Relaxed structures: KAuCl2

Films of KAuCl2 with (100) faces were cut to different thicknesses. Each has the bulk's composition, and bare surfaces. Indices refer to the conventional cell of the ordered crystal (C2/m). The in-plane lattice was held at the bulk's, and all atoms relaxed.

KAuCl2 (C2/m), relaxed in GAM (VASP):
{"group": "C2/m", "cell": {"a": 8.465, "b": 4.789, "c": 7.834, "beta": 107.54}, "sites": [["Au", "2d", 0, 0.5, 0.5], ["Cl", "4i", 0.1157, 0.5, 0.8057], ["K", "2a", 0, 0, 0]]}

The (100) surface of KAuCl2 (C2/m), 4.1 Å film, relaxed in PBEsol (VASP) (doubtful):
4
Lattice="4.9187 0 0 0 7.5214 0 0 0 14.8624" pbc="T T F"
Cl 0 0.166 6.59
Au 0 2.256 7.431
K 2.459 6.017 7.431
Cl 0 4.346 8.272

The (100) surface of KAuCl2 (C2/m), 4.1 Å film, relaxed in GAM (VASP):
4
Lattice="4.8406 0 0 0 8.0316 0 0 0 14.8624" pbc="T T F"
Cl 0 0.207 6.764
Au 0 2.409 7.431
K 2.42 6.425 7.431
Cl 0 4.611 8.098

The (100) surface of KAuCl2 (C2/m), 4.1 Å film, relaxed in r2SCAN (our DFT code):
4
Lattice="4.8458 0 0 0 7.7771 0 0 0 14.8624" pbc="T T F"
Cl 0 0.198 6.645
Au 0 2.333 7.431
K 2.423 6.221 7.431
Cl 0 4.467 8.218

The (100) surface of KAuCl2 (C2/m), 8.1 Å film, relaxed in PBEsol (VASP) (doubtful):
8
Lattice="4.9187 0 0 0 7.5214 0 0 0 18.9268" pbc="T T F"
Cl 0 0.243 6.482
Au 0 2.307 7.371
K 2.459 6.313 7.608
Cl 0 4.398 8.218
Cl 2.459 6.131 10.709
K 0 4.216 11.319
Au 2.459 0.701 11.556
Cl 2.459 2.765 12.445

The (100) surface of KAuCl2 (C2/m), 8.1 Å film, relaxed in GAM (VASP):
8
Lattice="4.8406 0 0 0 8.0316 0 0 0 18.9268" pbc="T T F"
Cl 0 0.288 6.69
Au 0 2.448 7.457
K 2.42 6.645 7.62
Cl 0 4.643 8.167
Cl 2.42 6.6 10.76
K 0 4.598 11.307
Au 2.42 0.764 11.47
Cl 2.42 2.924 12.237

The (100) surface of KAuCl2 (C2/m), 8.1 Å film, relaxed in r2SCAN (our DFT code):
8
Lattice="4.8458 0 0 0 7.7771 0 0 0 18.9268" pbc="T T F"
Cl 0 0.299 6.552
Au 0 2.401 7.403
K 2.423 6.513 7.621
Cl 0 4.537 8.195
Cl 2.423 6.35 10.732
K 0 4.374 11.306
Au 2.423 0.709 11.524
Cl 2.423 2.811 12.375

The (100) surface of KAuCl2 (C2/m), 12.2 Å film, relaxed in GAM (VASP):
12
Lattice="4.8406 0 0 0 8.0316 0 0 0 22.9913" pbc="T T F"
Cl 0 0.199 6.77
Au 0 2.348 7.578
K 2.42 6.494 7.605
Cl 0 4.537 8.313
Cl 2.42 6.669 10.725
Au 2.42 0.803 11.496
K 0 4.818 11.496
Cl 2.42 2.967 12.267
Cl 0 5.1 14.678
K 2.42 3.143 15.386
Au 0 7.289 15.413
Cl 0 1.406 16.221

The (100) surface of KAuCl2 (C2/m), 16.3 Å film, relaxed in PBEsol (VASP) (doubtful):
16
Lattice="4.9187 0 0 0 7.5214 0 0 0 27.0557" pbc="T T F"
Cl 0 0.24 6.489
Au 0 2.294 7.405
K 2.459 6.271 7.586
Cl 0 4.372 8.284
Cl 2.459 6.127 10.684
K 0 4.335 11.434
Au 2.459 0.658 11.609
Cl 2.459 2.722 12.505
Cl 0 4.798 14.551
Au 0 6.862 15.447
K 2.459 3.185 15.622
Cl 0 1.393 16.371
Cl 2.459 3.148 18.771
K 0 1.249 19.47
Au 2.459 5.226 19.65
Cl 2.459 7.28 20.567

The (100) surface of KAuCl2 (C2/m), 16.3 Å film, relaxed in r2SCAN (our DFT code):
16
Lattice="4.8458 0 0 0 7.7771 0 0 0 27.0557" pbc="T T F"
Cl 0 0.158 6.722
Au 0 2.266 7.557
K 2.423 6.388 7.822
Cl 0 4.404 8.342
Cl 2.423 6.137 10.941
K 0 4.202 11.464
Au 2.423 0.452 11.834
Cl 2.423 2.586 12.62
Cl 0 5.19 14.436
Au 0 7.324 15.222
K 2.423 3.573 15.591
Cl 0 1.639 16.115
Cl 2.423 3.371 18.714
K 0 1.388 19.234
Au 2.423 5.51 19.499
Cl 2.423 7.618 20.334
